Relaxed structures: Cr3Si

In Cr3Si, one Cr atom in 24 was replaced by Nb, Pd or Ta. All runs used one cell of 32 atoms, in which the atoms and the lattice relaxed.

Nb substituting for Cr in Cr3Si (Pm-3n), 1 in 24, relaxed in r2SCAN:
{"group": "I-4m2", "cell": {"a": 9.017, "c": 9.027}, "sites": [["Cr", "2a", 0, 0, 0], ["Cr", "2b", 0, 0, 0.5], ["Cr", "2d", 0, 0.5, 0.75], ["Cr", "4e", 0, 0, 0.2515], ["Cr", "4f", 0, 0.5, 0.5076], ["Cr", "16j", 0.1257, 0.251, 0.8738], ["Cr", "16j", 0.1261, 0.2481, 0.3757], ["Nb", "2c", 0, 0.5, 0.25], ["Si", "8i", 0, 0.2432, 0.1216], ["Si", "8i", 0, 0.2487, 0.6249]]}

Nb substituting for Cr in Cr3Si (Pm-3n), 1 in 24, relaxed in PBEsol:
{"group": "I-4m2", "cell": {"a": 8.985, "c": 8.997}, "sites": [["Cr", "2a", 0, 0, 0], ["Cr", "2b", 0, 0, 0.5], ["Cr", "2d", 0, 0.5, 0.75], ["Cr", "4e", 0, 0, 0.2515], ["Cr", "4f", 0, 0.5, 0.5073], ["Cr", "16j", 0.1256, 0.2508, 0.8738], ["Cr", "16j", 0.126, 0.248, 0.3757], ["Nb", "2c", 0, 0.5, 0.25], ["Si", "8i", 0, 0.2435, 0.1216], ["Si", "8i", 0, 0.249, 0.6249]]}

Nb substituting for Cr in Cr3Si (Pm-3n), 1 in 24, relaxed in r2SCAN+rVV10:
{"group": "I-4m2", "cell": {"a": 8.999, "c": 9.009}, "sites": [["Cr", "2a", 0, 0, 0], ["Cr", "2b", 0, 0, 0.5], ["Cr", "2d", 0, 0.5, 0.75], ["Cr", "4e", 0, 0, 0.2515], ["Cr", "4f", 0, 0.5, 0.5075], ["Cr", "16j", 0.1257, 0.251, 0.8738], ["Cr", "16j", 0.1261, 0.2481, 0.3757], ["Nb", "2c", 0, 0.5, 0.25], ["Si", "8i", 0, 0.2432, 0.1216], ["Si", "8i", 0, 0.2487, 0.6249]]}

Nb substituting for Cr in Cr3Si (Pm-3n), 1 in 24, relaxed in HISS:
{"group": "I-4m2", "cell": {"a": 8.911, "c": 8.909}, "sites": [["Cr", "2a", 0, 0, 0], ["Cr", "2b", 0, 0, 0.5], ["Cr", "2d", 0, 0.5, 0.75], ["Cr", "4e", 0, 0, 0.2514], ["Cr", "4f", 0, 0.5, 0.5111], ["Cr", "16j", 0.1262, 0.2529, 0.8734], ["Cr", "16j", 0.1265, 0.2497, 0.3756], ["Nb", "2c", 0, 0.5, 0.25], ["Si", "8i", 0, 0.2408, 0.1211], ["Si", "8i", 0, 0.2449, 0.6247]]}

Nb substituting for Cr in Cr3Si (Pm-3n), 1 in 24, relaxed in HSE06:
{"group": "I-4m2", "cell": {"a": 8.956, "c": 8.964}, "sites": [["Cr", "2a", 0, 0, 0], ["Cr", "2b", 0, 0, 0.5], ["Cr", "2d", 0, 0.5, 0.75], ["Cr", "4e", 0, 0, 0.2516], ["Cr", "4f", 0, 0.5, 0.5095], ["Cr", "16j", 0.126, 0.2521, 0.8736], ["Cr", "16j", 0.1262, 0.2489, 0.3756], ["Nb", "2c", 0, 0.5, 0.25], ["Si", "8i", 0, 0.242, 0.1213], ["Si", "8i", 0, 0.2468, 0.6248]]}

Pd substituting for Cr in Cr3Si (Pm-3n), 1 in 24, relaxed in r2SCAN:
{"group": "I-4m2", "cell": {"a": 8.973, "c": 9.059}, "sites": [["Cr", "2a", 0, 0, 0], ["Cr", "2b", 0, 0, 0.5], ["Cr", "2d", 0, 0.5, 0.75], ["Cr", "4e", 0, 0, 0.25], ["Cr", "4f", 0, 0.5, 0.515], ["Cr", "16j", 0.1251, 0.25, 0.8751], ["Cr", "16j", 0.1259, 0.2473, 0.3779], ["Pd", "2c", 0, 0.5, 0.25], ["Si", "8i", 0, 0.2483, 0.6269], ["Si", "8i", 0, 0.2484, 0.1244]]}

Pd substituting for Cr in Cr3Si (Pm-3n), 1 in 24, relaxed in PBEsol:
{"group": "I-4m2", "cell": {"a": 8.941, "c": 9.033}, "sites": [["Cr", "2a", 0, 0, 0], ["Cr", "2b", 0, 0, 0.5], ["Cr", "2d", 0, 0.5, 0.75], ["Cr", "4e", 0, 0, 0.25], ["Cr", "4f", 0, 0.5, 0.5152], ["Cr", "16j", 0.1252, 0.2498, 0.875], ["Cr", "16j", 0.1258, 0.2473, 0.378], ["Pd", "2c", 0, 0.5, 0.25], ["Si", "8i", 0, 0.2483, 0.6269], ["Si", "8i", 0, 0.2488, 0.124]]}

Pd substituting for Cr in Cr3Si (Pm-3n), 1 in 24, relaxed in r2SCAN+rVV10:
{"group": "I-4m2", "cell": {"a": 8.955, "c": 9.041}, "sites": [["Cr", "2a", 0, 0, 0], ["Cr", "2b", 0, 0, 0.5], ["Cr", "2d", 0, 0.5, 0.75], ["Cr", "4e", 0, 0, 0.25], ["Cr", "4f", 0, 0.5, 0.5149], ["Cr", "16j", 0.1251, 0.2499, 0.8751], ["Cr", "16j", 0.1259, 0.2473, 0.3779], ["Pd", "2c", 0, 0.5, 0.25], ["Si", "8i", 0, 0.2483, 0.6269], ["Si", "8i", 0, 0.2484, 0.1244]]}

Pd substituting for Cr in Cr3Si (Pm-3n), 1 in 24, relaxed in HISS:
{"group": "I-4m2", "cell": {"a": 8.867, "c": 8.959}, "sites": [["Cr", "2a", 0, 0, 0], ["Cr", "2b", 0, 0, 0.5], ["Cr", "2d", 0, 0.5, 0.75], ["Cr", "4e", 0, 0, 0.2501], ["Cr", "4f", 0, 0.5, 0.5153], ["Cr", "16j", 0.1241, 0.2506, 0.8758], ["Cr", "16j", 0.1265, 0.2472, 0.378], ["Pd", "2c", 0, 0.5, 0.25], ["Si", "8i", 0, 0.246, 0.1264], ["Si", "8i", 0, 0.2482, 0.6263]]}

Pd substituting for Cr in Cr3Si (Pm-3n), 1 in 24, relaxed in HSE06:
{"group": "I-4m2", "cell": {"a": 8.913, "c": 9.003}, "sites": [["Cr", "2a", 0, 0, 0], ["Cr", "2b", 0, 0, 0.5], ["Cr", "2d", 0, 0.5, 0.75], ["Cr", "4e", 0, 0, 0.2502], ["Cr", "4f", 0, 0.5, 0.5154], ["Cr", "16j", 0.1244, 0.2505, 0.8755], ["Cr", "16j", 0.1263, 0.2472, 0.3781], ["Pd", "2c", 0, 0.5, 0.25], ["Si", "8i", 0, 0.2471, 0.1258], ["Si", "8i", 0, 0.2481, 0.6265]]}

Ta substituting for Cr in Cr3Si (Pm-3n), 1 in 24, relaxed in r2SCAN:
{"group": "I-4m2", "cell": {"a": 9.013, "c": 9.039}, "sites": [["Cr", "2a", 0, 0, 0], ["Cr", "2b", 0, 0, 0.5], ["Cr", "2d", 0, 0.5, 0.75], ["Cr", "4e", 0, 0, 0.2515], ["Cr", "4f", 0, 0.5, 0.5093], ["Cr", "16j", 0.1256, 0.251, 0.8737], ["Cr", "16j", 0.1261, 0.2485, 0.3756], ["Si", "8i", 0, 0.2436, 0.1215], ["Si", "8i", 0, 0.2484, 0.6248], ["Ta", "2c", 0, 0.5, 0.25]]}

Ta substituting for Cr in Cr3Si (Pm-3n), 1 in 24, relaxed in PBEsol:
{"group": "I-4m2", "cell": {"a": 8.983, "c": 9.009}, "sites": [["Cr", "2a", 0, 0, 0], ["Cr", "2b", 0, 0, 0.5], ["Cr", "2d", 0, 0.5, 0.75], ["Cr", "4e", 0, 0, 0.2515], ["Cr", "4f", 0, 0.5, 0.509], ["Cr", "16j", 0.1255, 0.2508, 0.8737], ["Cr", "16j", 0.126, 0.2484, 0.3756], ["Si", "8i", 0, 0.2437, 0.1215], ["Si", "8i", 0, 0.2487, 0.6248], ["Ta", "2c", 0, 0.5, 0.25]]}

Ta substituting for Cr in Cr3Si (Pm-3n), 1 in 24, relaxed in r2SCAN+rVV10:
{"group": "I-4m2", "cell": {"a": 8.995, "c": 9.02}, "sites": [["Cr", "2a", 0, 0, 0], ["Cr", "2b", 0, 0, 0.5], ["Cr", "2d", 0, 0.5, 0.75], ["Cr", "4e", 0, 0, 0.2515], ["Cr", "4f", 0, 0.5, 0.5093], ["Cr", "16j", 0.1256, 0.251, 0.8737], ["Cr", "16j", 0.1261, 0.2485, 0.3756], ["Si", "8i", 0, 0.2436, 0.1215], ["Si", "8i", 0, 0.2484, 0.6248], ["Ta", "2c", 0, 0.5, 0.25]]}

Ta substituting for Cr in Cr3Si (Pm-3n), 1 in 24, relaxed in HISS:
{"group": "I-4m2", "cell": {"a": 8.911, "c": 8.918}, "sites": [["Cr", "2a", 0, 0, 0], ["Cr", "2b", 0, 0, 0.5], ["Cr", "2d", 0, 0.5, 0.75], ["Cr", "4e", 0, 0, 0.2515], ["Cr", "4f", 0, 0.5, 0.5127], ["Cr", "16j", 0.1261, 0.2529, 0.8733], ["Cr", "16j", 0.1265, 0.2499, 0.3754], ["Si", "8i", 0, 0.241, 0.1209], ["Si", "8i", 0, 0.2447, 0.6246], ["Ta", "2c", 0, 0.5, 0.25]]}

Ta substituting for Cr in Cr3Si (Pm-3n), 1 in 24, relaxed in HSE06:
{"group": "I-4m2", "cell": {"a": 8.954, "c": 8.976}, "sites": [["Cr", "2a", 0, 0, 0], ["Cr", "2b", 0, 0, 0.5], ["Cr", "2d", 0, 0.5, 0.75], ["Cr", "4e", 0, 0, 0.2517], ["Cr", "4f", 0, 0.5, 0.5113], ["Cr", "16j", 0.1259, 0.2522, 0.8735], ["Cr", "16j", 0.1262, 0.2492, 0.3755], ["Si", "8i", 0, 0.2421, 0.121], ["Si", "8i", 0, 0.2465, 0.6247], ["Ta", "2c", 0, 0.5, 0.25]]}
